Relaxed structures: Ba2HfSe4

In Ba2HfSe4, every Ba atom was replaced by Ca, Sr or Pb. Each began in the structure of Ba2HfSe4, and the atoms and the lattice relaxed within its symmetry.

Ba2HfSe4 (I4/mmm), relaxed in r2SCAN+SOC:
{"group": "I4/mmm", "cell": {"a": 5.16, "c": 16.421}, "sites": [["Ba", "4e", 0, 0, 0.3585], ["Hf", "2a", 0, 0, 0], ["Se", "4c", 0, 0.5, 0], ["Se", "4e", 0, 0, 0.1638]]}

Ca2HfSe4 (I4/mmm), unstable to distortion according to a learned potential, relaxed in r2SCAN:
{"group": "I4/mmm", "cell": {"a": 5.116, "c": 14.954}, "sites": [["Ca", "4e", 0, 0, 0.3618], ["Hf", "2a", 0, 0, 0], ["Se", "4c", 0, 0.5, 0], ["Se", "4e", 0, 0, 0.176]]}

Ca2HfSe4 (I4/mmm), unstable to distortion according to a learned potential, relaxed in r2SCAN+SOC:
{"group": "I4/mmm", "cell": {"a": 5.114, "c": 14.954}, "sites": [["Ca", "4e", 0, 0, 0.3617], ["Hf", "2a", 0, 0, 0], ["Se", "4c", 0, 0.5, 0], ["Se", "4e", 0, 0, 0.1759]]}

Ca2HfSe4 (I4/mmm), unstable to distortion according to a learned potential, relaxed in HSE06:
{"group": "I4/mmm", "cell": {"a": 5.124, "c": 14.949}, "sites": [["Ca", "4e", 0, 0, 0.3617], ["Hf", "2a", 0, 0, 0], ["Se", "4c", 0, 0.5, 0], ["Se", "4e", 0, 0, 0.1756]]}

Sr2HfSe4 (I4/mmm), unstable to distortion according to a learned potential, relaxed in r2SCAN:
{"group": "I4/mmm", "cell": {"a": 5.12, "c": 15.739}, "sites": [["Hf", "2a", 0, 0, 0], ["Se", "4c", 0, 0.5, 0], ["Se", "4e", 0, 0, 0.1694], ["Sr", "4e", 0, 0, 0.3596]]}

Sr2HfSe4 (I4/mmm), unstable to distortion according to a learned potential, relaxed in r2SCAN+SOC:
{"group": "I4/mmm", "cell": {"a": 5.118, "c": 15.739}, "sites": [["Hf", "2a", 0, 0, 0], ["Se", "4c", 0, 0.5, 0], ["Se", "4e", 0, 0, 0.1694], ["Sr", "4e", 0, 0, 0.3596]]}

Sr2HfSe4 (I4/mmm), unstable to distortion according to a learned potential, relaxed in HSE06:
{"group": "I4/mmm", "cell": {"a": 5.128, "c": 15.702}, "sites": [["Hf", "2a", 0, 0, 0], ["Se", "4c", 0, 0.5, 0], ["Se", "4e", 0, 0, 0.1693], ["Sr", "4e", 0, 0, 0.3596]]}

Pb2HfSe4 (I4/mmm), unstable to distortion according to a learned potential, relaxed in r2SCAN:
{"group": "I4/mmm", "cell": {"a": 5.136, "c": 15.392}, "sites": [["Hf", "2a", 0, 0, 0], ["Pb", "4e", 0, 0, 0.358], ["Se", "4c", 0, 0.5, 0], ["Se", "4e", 0, 0, 0.1733]]}

Pb2HfSe4 (I4/mmm), unstable to distortion according to a learned potential, relaxed in r2SCAN+SOC:
{"group": "I4/mmm", "cell": {"a": 5.144, "c": 15.334}, "sites": [["Hf", "2a", 0, 0, 0], ["Pb", "4e", 0, 0, 0.3578], ["Se", "4c", 0, 0.5, 0], ["Se", "4e", 0, 0, 0.1737]]}

Pb2HfSe4 (I4/mmm), unstable to distortion according to a learned potential, relaxed in HSE06:
{"group": "I4/mmm", "cell": {"a": 5.14, "c": 15.341}, "sites": [["Hf", "2a", 0, 0, 0], ["Pb", "4e", 0, 0, 0.3586], ["Se", "4c", 0, 0.5, 0], ["Se", "4e", 0, 0, 0.1733]]}

Sr2HfSe4 (I4/mmm), held on the lattice of Ba2HfSe4, relaxed in r2SCAN:
{"group": "I4/mmm", "cell": {"a": 5.163, "c": 16.42}, "sites": [["Hf", "2a", 0, 0, 0], ["Se", "4c", 0, 0.5, 0], ["Se", "4e", 0, 0, 0.1662], ["Sr", "4e", 0, 0, 0.3572]]}

Sr2HfSe4 (I4/mmm), held on the lattice of Ba2HfSe4, relaxed in r2SCAN+SOC:
{"group": "I4/mmm", "cell": {"a": 5.161, "c": 16.419}, "sites": [["Hf", "2a", 0, 0, 0], ["Se", "4c", 0, 0.5, 0], ["Se", "4e", 0, 0, 0.1662], ["Sr", "4e", 0, 0, 0.3573]]}

Sr2HfSe4 (I4/mmm), held on the lattice of Ba2HfSe4, relaxed in HSE06:
{"group": "I4/mmm", "cell": {"a": 5.165, "c": 16.369}, "sites": [["Hf", "2a", 0, 0, 0], ["Se", "4c", 0, 0.5, 0], ["Se", "4e", 0, 0, 0.1661], ["Sr", "4e", 0, 0, 0.3573]]}
